VGeP (I4mm)

VGeP was derived from NbGeAs (I4mm) by replacing Nb by V, then replacing As by P.

Structure relaxed by r2SCAN in our DFT code. Also run on that structure: G0W0@PBEsol (VASP) and RPA@r2SCAN (VASP). Relaxed separately: PBEsol (our DFT code).

Computing times, on virtual CPUs of a shared AMD EPYC server
Method | k-points | One run
r2SCAN (our DFT code) | 13×13×13 | 35 s on 1 CPU
PBEsol (our DFT code) | 13×13×13 | 25 s on 1 CPU
SCAN (VASP) | 13×13×13 | not given
HSE06 (our DFT code) | 11×11×11 | 33 s on 4 CPUs
HSEsol (our DFT code) | 11×11×11 | 31 s on 4 CPUs
G0W0@PBEsol (VASP) | 10×10×10 | not given
RPA@r2SCAN (VASP) | n/a | not given
PBEsol+DMFT (w2dynamics) | 18×18×18 | not given
One run is the wall time to compute the 3-atom cell from scratch, at fixed geometry with those k-points, plus any analysis of its bands, orbitals and charges, which differs between methods. G0W0@PBEsol (VASP) takes its exchange and screening from every second k-point along each axis. The RPA's time for a cell covers about twenty starts of its program, on the primitive cell and several k-meshes, which count as one run. DMFT's k-points and times are for primitive cells, which can have fewer atoms, and one run covers its bands and all the iterations of its loop.

The formation energy's elemental references include orthorhombic P. The RPA's numerical error is about 5 meV per atom in a crystal with a clear gap and 15 in one without, or at times three times that, so it doesn't resolve smaller differences. The density of states is a broadened average over interpolated bands, and can be 20% or more from the value at the Fermi level itself.

The crystal is tetragonal (I4mm). Its primitive cell in POSCAR format:
VGeP
1.0
-3.1646 0 0
0 3.1646 0
1.5823 -1.5823 -4.014
Ge P V
1 1 1
Direct
0.6675 0.6675 0.3349
0.354 0.354 0.708
0.9898 0.9898 0.9797

Property | Method and value
Formation energy (eV/atom) | r2SCAN gives −0.299, PBEsol gives −0.451, RPA@r2SCAN gives −0.300
Volume per atom (Å³) | r2SCAN gives 13.40, PBEsol gives 13.15
Bulk modulus (GPa) | PBEsol gives 151
Density of states at E_F (states/eV per atom) | r2SCAN gives 0.40, G0W0@PBEsol gives 0.50, PBEsol gives 0.46
Shear modulus (GPa) | PBEsol gives 121
Debye temperature from elasticity (K) | PBEsol gives 599

It has no band gap in r2SCAN, and the states at the Fermi level are mainly V d. It has none in HSE06 or HSEsol either. The hybrid HSEsol in our DFT code disagrees on the density of states at E_F, giving 0.13 states/eV per atom. The hybrid HSE06 in our DFT code disagrees on the density of states at E_F, giving 0.13 states/eV per atom. Dynamical mean-field theory (PBEsol+DMFT in w2dynamics; U = 4.9 eV and J = 0.64 eV on V d; a static U of 2 eV on P p) describes the paramagnet at 600 K. Such results depend on U and J, and some true Mott insulators stay metals. The paramagnet is a Fermi liquid. It has a mass enhancement of 1.2 and no large unscreened d moment.

At 0 K, r2SCAN finds no imaginary vibration at the zone centre.